LaYCr2O6 (R3)

The starting structure is that of LaCrO3 (R-3c), with 1/2 of the La replaced by Y in one ordered arrangement.

We optimised the atoms and lattice with plane-wave PBE in VASP, keeping the symmetry. We then ran the hybrid HSE03 (VASP) on the result. For comparison we relaxed it with the machine-learned potential MACE-MPA-0.

Computing times, on virtual CPUs of a shared server
Method | k-points | One run
PBE (VASP) | 5×5×5 | 5.3 min on 2 CPUs
r2SCAN+rVV10 (VASP) | 5×5×5 | 31 min on 2 CPUs
HSE03 (VASP) | 3×3×3 | 25 min on 8 CPUs
MACE-MPA-0 | n/a | under 1 s on 1 CPU
One run is the wall time to compute the 10-atom cell from scratch, at fixed geometry with those k-points, plus any analysis of its bands, orbitals and charges, which differs between methods.

A machine-learned potential finds that this structure, once disturbed, distorts and gains at least 6 meV per atom. The HSE03 k-mesh misses a band edge, which was reached by a step of 0.09 eV along the PBE bands. Bulk LaYCr2O6 was computed with one antiparallel order, which can lower its symmetry. At its relaxed geometry under PBE, the parallel order ends about 90 meV per magnetic atom higher, and no other order was tried.

Trigonal, R3 (No. 146, hexagonal axes), with a = 5.503 Å, c = 13.270 Å
O 9b (0.3230, 0.2308, 0.1608), 9b (0.0761, 0.3346, 0.3315)
Cr 3a (0, 0, 0.2508), 3a (0, 0, 0.7493)
Y 3a (0, 0, 0.0186)
La 3a (0, 0, 0.5041)

Property | Method and value
Band gap (eV) | PBE gives 1.49, HSE03 gives 4.14
Formation energy (eV/atom) | PBE gives −2.784
Volume per atom (Å³) | PBE gives 11.60, MACE-MPA-0 gives 11.97
Bulk modulus (GPa) | MACE-MPA-0 gives 164
Harmonic-mean hole mass (m_e) | PBE gives 5.55

In PBE the gap is nearly direct; the valence edge is mainly Cr d and O p; the conduction edge is mainly Cr d. r2SCAN+rVV10 in the program VASP disagrees on the harmonic-mean hole mass, giving 4.03 m_e.

At 0 K, MACE-MPA-0 finds no imaginary vibration in a supercell of 80 atoms.